Relaxed structures: K2WCl6

Biaxial strain was applied to K2WCl6 in the (001) plane. Positive strain is tensile. The atoms and the rest of the lattice relaxed, so that the only stress is the imposed one.

K2WCl6 (Fm-3m), -1% biaxial strain in the (001) plane, relaxed in r2SCAN (VASP):
{"group": "I4/mmm", "cell": {"a": 6.842, "c": 9.882}, "sites": [["Cl", "4e", 0, 0, 0.2402], ["Cl", "8h", 0.2443, 0.2443, 0], ["K", "4d", 0, 0.5, 0.25], ["W", "2a", 0, 0, 0]]}

K2WCl6 (Fm-3m), -1% biaxial strain in the (001) plane, relaxed in PBE (VASP):
{"group": "I4/mmm", "cell": {"a": 6.993, "c": 10.094}, "sites": [["Cl", "4e", 0, 0, 0.2364], ["Cl", "8h", 0.2405, 0.2405, 0], ["K", "4d", 0, 0.5, 0.25], ["W", "2a", 0, 0, 0]]}

K2WCl6 (Fm-3m), -0.5% biaxial strain in the (001) plane, relaxed in r2SCAN (VASP):
{"group": "I4/mmm", "cell": {"a": 6.877, "c": 9.829}, "sites": [["Cl", "4e", 0, 0, 0.2413], ["Cl", "8h", 0.2433, 0.2433, 0], ["K", "4d", 0, 0.5, 0.25], ["W", "2a", 0, 0, 0]]}

K2WCl6 (Fm-3m), -0.5% biaxial strain in the (001) plane, relaxed in PBE (VASP):
{"group": "I4/mmm", "cell": {"a": 7.029, "c": 10.042}, "sites": [["Cl", "4e", 0, 0, 0.2374], ["Cl", "8h", 0.2395, 0.2395, 0], ["K", "4d", 0, 0.5, 0.25], ["W", "2a", 0, 0, 0]]}

K2WCl6 (Fm-3m), +0.5% biaxial strain in the (001) plane, relaxed in r2SCAN (VASP):
{"group": "I4/mmm", "cell": {"a": 6.946, "c": 9.715}, "sites": [["Cl", "4e", 0, 0, 0.2435], ["Cl", "8h", 0.2413, 0.2413, 0], ["K", "4d", 0, 0.5, 0.25], ["W", "2a", 0, 0, 0]]}

K2WCl6 (Fm-3m), +0.5% biaxial strain in the (001) plane, relaxed in PBE (VASP):
{"group": "I4/mmm", "cell": {"a": 7.099, "c": 9.936}, "sites": [["Cl", "4e", 0, 0, 0.2395], ["Cl", "8h", 0.2374, 0.2374, 0], ["K", "4d", 0, 0.5, 0.25], ["W", "2a", 0, 0, 0]]}

K2WCl6 (Fm-3m), +1% biaxial strain in the (001) plane, relaxed in r2SCAN (VASP):
{"group": "I4/mmm", "cell": {"a": 6.981, "c": 9.66}, "sites": [["Cl", "4e", 0, 0, 0.2446], ["Cl", "8h", 0.2404, 0.2404, 0], ["K", "4d", 0, 0.5, 0.25], ["W", "2a", 0, 0, 0]]}

K2WCl6 (Fm-3m), +1% biaxial strain in the (001) plane, relaxed in PBE (VASP):
{"group": "I4/mmm", "cell": {"a": 7.135, "c": 9.884}, "sites": [["Cl", "4e", 0, 0, 0.2406], ["Cl", "8h", 0.2364, 0.2364, 0], ["K", "4d", 0, 0.5, 0.25], ["W", "2a", 0, 0, 0]]}

K2WCl6 (Fm-3m), +1% biaxial strain in the (001) plane, other dimensions held, relaxed in r2SCAN (VASP):
{"group": "I4/mmm", "cell": {"a": 6.981, "c": 9.774}, "sites": [["Cl", "4e", 0, 0, 0.2423], ["Cl", "8h", 0.2403, 0.2403, 0], ["K", "4d", 0, 0.5, 0.25], ["W", "2a", 0, 0, 0]]}

K2WCl6 (Fm-3m), +1% biaxial strain in the (001) plane, other dimensions held, relaxed in PBE (VASP):
{"group": "I4/mmm", "cell": {"a": 7.135, "c": 9.99}, "sites": [["Cl", "4e", 0, 0, 0.2384], ["Cl", "8h", 0.2364, 0.2364, 0], ["K", "4d", 0, 0.5, 0.25], ["W", "2a", 0, 0, 0]]}
